Relaxed structures: RuNiCu

In RuNiCu, every Cu atom was replaced by Rh or Ir. Each began in the structure of RuNiCu, and the atoms and the lattice relaxed within its symmetry.

RuNiCu (I4mm), relaxed in r2SCAN (our DFT code):
{"group": "I4mm", "cell": {"a": 2.565, "c": 10.888}, "sites": [["Cu", "2a", 0, 0, 0.3274], ["Ni", "2a", 0, 0, 0.666], ["Ru", "2a", 0, 0, 0.0065]]}

RuNiCu (I4mm), relaxed in rev-vdW-DF2 (VASP):
{"group": "I4mm", "cell": {"a": 2.573, "c": 10.967}, "sites": [["Cu", "2a", 0, 0, 0.3277], ["Ni", "2a", 0, 0, 0.6659], ["Ru", "2a", 0, 0, 0.0064]]}

RuNiCu (I4mm), relaxed in TM (VASP):
{"group": "I4mm", "cell": {"a": 2.57, "c": 10.786}, "sites": [["Cu", "2a", 0, 0, 0.3274], ["Ni", "2a", 0, 0, 0.6668], ["Ru", "2a", 0, 0, 0.0058]]}

RuNiCu (I4mm), relaxed in r2SCAN+rVV10 (our DFT code):
{"group": "I4mm", "cell": {"a": 2.559, "c": 10.828}, "sites": [["Cu", "2a", 0, 0, 0.3273], ["Ni", "2a", 0, 0, 0.6663], ["Ru", "2a", 0, 0, 0.0063]]}

RuNiCu (I4mm), relaxed in optB88-vdW (SIESTA):
{"group": "I4mm", "cell": {"a": 2.593, "c": 11.017}, "sites": [["Cu", "2a", 0, 0, 0.3268], ["Ni", "2a", 0, 0, 0.6661], ["Ru", "2a", 0, 0, 0.007]]}

RuNiRh (I4mm), relaxed in r2SCAN (our DFT code) (doubtful: two programs disagree under PBEsol):
{"group": "I4mm", "cell": {"a": 2.653, "c": 10.783}, "sites": [["Ni", "2a", 0, 0, 0.6635], ["Rh", "2a", 0, 0, 0.3324], ["Ru", "2a", 0, 0, 0.004]]}

RuNiRh (I4mm), relaxed in rev-vdW-DF2 (VASP):
{"group": "I4mm", "cell": {"a": 2.658, "c": 10.838}, "sites": [["Ni", "2a", 0, 0, 0.6638], ["Rh", "2a", 0, 0, 0.3329], ["Ru", "2a", 0, 0, 0.0033]]}

RuNiRh (I4mm), relaxed in TM (VASP):
{"group": "I4mm", "cell": {"a": 2.655, "c": 10.769}, "sites": [["Ni", "2a", 0, 0, 0.664], ["Rh", "2a", 0, 0, 0.3318], ["Ru", "2a", 0, 0, 0.0042]]}

RuNiRh (I4mm), relaxed in r2SCAN+rVV10 (our DFT code):
{"group": "I4mm", "cell": {"a": 2.645, "c": 10.744}, "sites": [["Ni", "2a", 0, 0, 0.6637], ["Rh", "2a", 0, 0, 0.3322], ["Ru", "2a", 0, 0, 0.0041]]}

RuNiRh (I4mm), relaxed in optB88-vdW (SIESTA):
{"group": "I4mm", "cell": {"a": 2.679, "c": 10.909}, "sites": [["Ni", "2a", 0, 0, 0.6633], ["Rh", "2a", 0, 0, 0.3328], ["Ru", "2a", 0, 0, 0.0039]]}

RuNiIr (I4mm), relaxed in r2SCAN (our DFT code) (doubtful: two programs disagree under PBEsol):
{"group": "I4mm", "cell": {"a": 2.676, "c": 10.763}, "sites": [["Ir", "2a", 0, 0, 0.3323], ["Ni", "2a", 0, 0, 0.6652], ["Ru", "2a", 0, 0, 0.0025]]}

RuNiIr (I4mm), relaxed in rev-vdW-DF2 (VASP):
{"group": "I4mm", "cell": {"a": 2.683, "c": 10.825}, "sites": [["Ir", "2a", 0, 0, 0.3328], ["Ni", "2a", 0, 0, 0.665], ["Ru", "2a", 0, 0, 0.0023]]}

RuNiIr (I4mm), relaxed in TM (VASP):
{"group": "I4mm", "cell": {"a": 2.673, "c": 10.735}, "sites": [["Ir", "2a", 0, 0, 0.3318], ["Ni", "2a", 0, 0, 0.6655], ["Ru", "2a", 0, 0, 0.0027]]}

RuNiIr (I4mm), relaxed in r2SCAN+rVV10 (our DFT code):
{"group": "I4mm", "cell": {"a": 2.668, "c": 10.724}, "sites": [["Ir", "2a", 0, 0, 0.3321], ["Ni", "2a", 0, 0, 0.6652], ["Ru", "2a", 0, 0, 0.0027]]}

RuNiIr (I4mm), relaxed in optB88-vdW (SIESTA):
{"group": "I4mm", "cell": {"a": 2.701, "c": 10.865}, "sites": [["Ir", "2a", 0, 0, 0.3326], ["Ni", "2a", 0, 0, 0.6651], ["Ru", "2a", 0, 0, 0.0022]]}

RuNiIr (I4mm), held on the lattice of RuNiCu, relaxed in r2SCAN (our DFT code):
{"group": "I4mm", "cell": {"a": 2.565, "c": 10.889}, "sites": [["Ir", "2a", 0, 0, 0.3315], ["Ni", "2a", 0, 0, 0.6652], ["Ru", "2a", 0, 0, 0.0034]]}

RuNiIr (I4mm), held on the lattice of RuNiCu, relaxed in PBEsol (our DFT code):
{"group": "I4mm", "cell": {"a": 2.554, "c": 10.856}, "sites": [["Ir", "2a", 0, 0, 0.3318], ["Ni", "2a", 0, 0, 0.6652], ["Ru", "2a", 0, 0, 0.003]]}

RuNiIr (I4mm), held on the lattice of RuNiCu, relaxed in rev-vdW-DF2 (VASP):
{"group": "I4mm", "cell": {"a": 2.573, "c": 10.966}, "sites": [["Ir", "2a", 0, 0, 0.3318], ["Ni", "2a", 0, 0, 0.6649], ["Ru", "2a", 0, 0, 0.0033]]}

RuNiIr (I4mm), held on the lattice of RuNiCu, relaxed in TM (VASP):
{"group": "I4mm", "cell": {"a": 2.57, "c": 10.784}, "sites": [["Ir", "2a", 0, 0, 0.3309], ["Ni", "2a", 0, 0, 0.6655], ["Ru", "2a", 0, 0, 0.0036]]}

RuNiIr (I4mm), held on the lattice of RuNiCu, relaxed in r2SCAN+rVV10 (our DFT code):
{"group": "I4mm", "cell": {"a": 2.558, "c": 10.829}, "sites": [["Ir", "2a", 0, 0, 0.3313], ["Ni", "2a", 0, 0, 0.6652], ["Ru", "2a", 0, 0, 0.0036]]}

RuNiIr (I4mm), held on the lattice of RuNiCu, relaxed in optB88-vdW (SIESTA):
{"group": "I4mm", "cell": {"a": 2.593, "c": 11.017}, "sites": [["Ir", "2a", 0, 0, 0.3319], ["Ni", "2a", 0, 0, 0.6648], ["Ru", "2a", 0, 0, 0.0033]]}
